Relaxed structures: W2MoS6

In W2MoS6, one Mo atom in 4 was replaced by V, Nb or Ta. All runs used one cell of 36 atoms, in which the atoms and the lattice relaxed.

W2MoS6 (P1), relaxed in PBE+D3(BJ):
36
Lattice="6.3793 1.5782 6.0268 -1.8226 6.3133 6.0269 -1.8218 -6.3125 6.0262" pbc="T T T"
W 0.007 0 0.012
S -0.001 -3.156 4.47
S -0.001 0 4.471
S 2.732 1.578 4.471
S -0.001 3.157 4.471
W -1.815 -3.156 6.039
Mo 0.906 -1.578 6.038
W -1.815 0 6.039
W 3.645 0 6.038
Mo 0.906 1.579 6.038
W -1.815 3.157 6.039
W 3.645 3.157 6.038
Mo 0.906 4.735 6.039
S 0 -3.156 7.608
S 2.732 -1.578 7.607
S 0 0 7.608
S 5.471 0 7.61
S 2.732 1.578 7.607
S -0.001 3.157 7.608
S 5.471 3.156 7.611
S 2.732 4.735 7.607
S -0.001 6.313 7.608
S 3.65 -3.156 10.495
S 0.91 -1.578 10.497
S -1.823 0.001 10.497
S 3.649 0.001 10.495
S 0.909 1.579 10.497
S 3.649 3.157 10.495
S 0.909 4.735 10.497
S 3.649 6.313 10.496
W 1.823 0.001 12.065
Mo -0.917 1.579 12.065
W 1.823 3.157 12.065
S 3.649 0 13.637
S 0.91 1.579 13.633
S 3.648 3.157 13.637

V substituting for Mo in W2MoS6 (P1), 1 in 4, relaxed in PBE+D3(BJ):
36
Lattice="6.388 1.5841 5.9299 -1.8283 6.3251 5.9365 -1.8294 -6.3197 5.9306" pbc="T T T"
W 0.008 -0.001 0.014
S 0.016 -3.194 4.414
S -0.004 0 4.383
S 2.733 1.583 4.386
S -0.005 3.167 4.385
W -1.822 -3.158 5.943
Mo 0.905 -1.578 5.942
W -1.822 0.003 5.944
W 3.649 0.001 5.943
Mo 0.902 1.582 5.945
W -1.822 3.162 5.947
W 3.65 3.165 5.945
Mo 0.905 4.744 5.947
S 0.016 -3.193 7.472
S 2.733 -1.58 7.502
S -0.006 0 7.507
S 5.481 0.002 7.509
S 2.732 1.583 7.505
S -0.006 3.165 7.509
S 5.481 3.166 7.507
S 2.735 4.748 7.504
S 0.019 6.363 7.477
S 3.65 -3.157 10.312
S 0.903 -1.574 10.317
S 3.65 0.007 10.311
S 0.864 1.587 10.348
S 3.646 3.166 10.311
S 0.904 4.748 10.318
S 3.652 6.33 10.315
S -1.813 0.042 10.351
W 1.821 0.006 11.874
V -0.923 1.587 11.877
W 1.819 3.168 11.875
S 3.651 0.009 13.44
S 0.865 1.587 13.405
S 3.646 3.165 13.441

Nb substituting for Mo in W2MoS6 (P1), 1 in 4, relaxed in PBE+D3(BJ):
36
Lattice="6.417 1.5908 5.9411 -1.8361 6.351 5.9476 -1.8368 -6.3443 5.9404" pbc="T T T"
W -0.004 -0.012 0.012
S -0.019 -3.14 4.381
S -0.005 0.011 4.397
S 2.745 1.59 4.397
S -0.006 3.171 4.399
W -1.834 -3.162 5.952
Mo 0.904 -1.57 5.953
W -1.827 0.007 5.956
W 3.66 -0.002 5.951
Mo 0.908 1.59 5.955
W -1.827 3.175 5.959
W 3.667 3.178 5.953
Mo 0.904 4.75 5.958
S -0.022 -3.138 7.527
S 2.745 -1.586 7.507
S -0.004 0.011 7.516
S 5.492 -0.002 7.513
S 2.747 1.59 7.508
S -0.004 3.17 7.518
S 5.503 3.178 7.509
S 2.748 4.766 7.508
S -0.024 6.318 7.532
S 3.666 -3.167 10.338
S 0.91 -1.578 10.345
S -1.86 -0.025 10.328
S 3.67 0.013 10.336
S 0.946 1.598 10.329
S 3.675 3.185 10.337
S 0.908 4.764 10.347
S 3.659 6.347 10.34
W 1.841 0.007 11.896
Nb -0.926 1.594 11.9
W 1.845 3.185 11.899
S 3.669 0.01 13.456
S 0.948 1.596 13.471
S 3.675 3.184 13.464

Ta substituting for Mo in W2MoS6 (P1), 1 in 4, relaxed in PBE+D3(BJ):
36
Lattice="6.4166 1.5906 5.9455 -1.8362 6.3509 5.9519 -1.8367 -6.3443 5.9449" pbc="T T T"
S -0.017 -3.143 4.386
S -0.005 0.011 4.402
S 2.745 1.59 4.402
S -0.005 3.171 4.403
W -1.837 -3.163 5.956
Mo 0.907 -1.568 5.957
W -1.828 0.006 5.96
W 3.661 -0.001 5.956
Mo 0.907 1.59 5.96
W 6.41 1.58 5.957
W -1.827 3.176 5.964
W 3.666 3.177 5.958
Mo 0.907 4.748 5.962
S -0.02 -3.141 7.53
S 2.746 -1.583 7.513
S -0.005 0.011 7.521
S 5.493 -0.001 7.518
S 2.747 1.589 7.513
S -0.004 3.17 7.523
S 5.501 3.177 7.516
S 2.748 4.763 7.514
S -0.022 6.322 7.536
S 3.664 -3.168 10.346
S -1.858 -0.022 10.337
S 3.669 0.011 10.345
S 0.943 1.597 10.338
S 3.674 3.185 10.346
S 3.659 6.348 10.348
S 0.911 -1.58 10.353
S 0.91 4.767 10.355
W 1.841 0.003 11.905
Ta -0.927 1.593 11.908
W 1.845 3.188 11.908
S 3.668 0.009 13.465
S 0.944 1.596 13.479
S 3.674 3.184 13.472
